Relaxed structures: TiNbO4

Films of TiNbO4 with (100) faces were cut to different thicknesses. Each has the bulk's composition, and bare surfaces. Indices refer to the conventional cell of the ordered crystal (Cmmm). On the tetragonal axes of the simpler crystal in which Ti and Nb aren't told apart, (100) is of the type {110}. The in-plane lattice was held at the bulk's, and all atoms relaxed.

TiNbO4 (Cmmm), relaxed in LDA (GPAW):
{"group": "Cmmm", "cell": {"a": 6.555, "b": 6.675, "c": 2.938}, "sites": [["Nb", "2c", 0, 0.5, 0.5], ["O", "4h", 0.1975, 0, 0.5], ["O", "4i", 0, 0.2957, 0], ["Ti", "2a", 0, 0, 0]]}

The (100) surface of TiNbO4 (Cmmm), 6.6 Å film, relaxed in LDA (GPAW):
12
Lattice="6.6751 0 0 0 2.9376 0 0 0 18.8699" pbc="T T F"
O 3.338 1.469 6.352
Ti 3.338 0 7.386
O 1.334 0 7.669
O 5.341 0 7.669
Nb 0 1.469 8.134
O 3.338 1.469 8.939
O 0 1.469 9.931
Nb 3.338 1.469 10.736
O 2.003 0 11.201
O 4.672 0 11.201
Ti 0 0 11.483
O 0 1.469 12.518

The (100) surface of TiNbO4 (Cmmm), 9.9 Å film, relaxed in LDA (GPAW):
18
Lattice="6.6751 0 0 0 2.9376 0 0 0 22.1562" pbc="T T F"
O 3.338 1.469 6.566
O 1.293 0 7.501
O 5.382 0 7.501
Ti 3.338 0 7.614
Nb 0 1.469 7.905
O 3.338 1.469 9.112
O 0 1.469 9.715
Ti 0 0 11.078
O 1.923 0 11.078
O 4.752 0 11.078
Nb 3.338 1.469 11.078
O 0 1.469 12.441
O 3.338 1.469 13.045
Nb 0 1.469 14.251
Ti 3.338 0 14.542
O 1.293 0 14.655
O 5.382 0 14.655
O 3.338 1.469 15.591

The (100) surface of TiNbO4 (Cmmm), 13.1 Å film, relaxed in LDA (GPAW):
24
Lattice="6.6751 0 0 0 2.9376 0 0 0 25.4426" pbc="T T F"
O 3.338 1.469 6.396
Ti 3.338 0 7.435
O 1.3 0 7.567
O 5.375 0 7.567
Nb 0 1.469 8.032
O 3.338 1.469 8.959
O 0 1.469 9.845
Nb 3.338 1.469 10.814
O 1.944 0 11.027
O 4.731 0 11.027
Ti 0 0 11.307
O 0 1.469 12.462
O 3.338 1.469 12.98
Ti 3.338 0 14.135
O 1.393 0 14.416
O 5.282 0 14.416
Nb 0 1.469 14.629
O 3.338 1.469 15.597
O 0 1.469 16.483
Nb 3.338 1.469 17.411
O 2.038 0 17.875
O 4.637 0 17.875
Ti 0 0 18.008
O 0 1.469 19.046
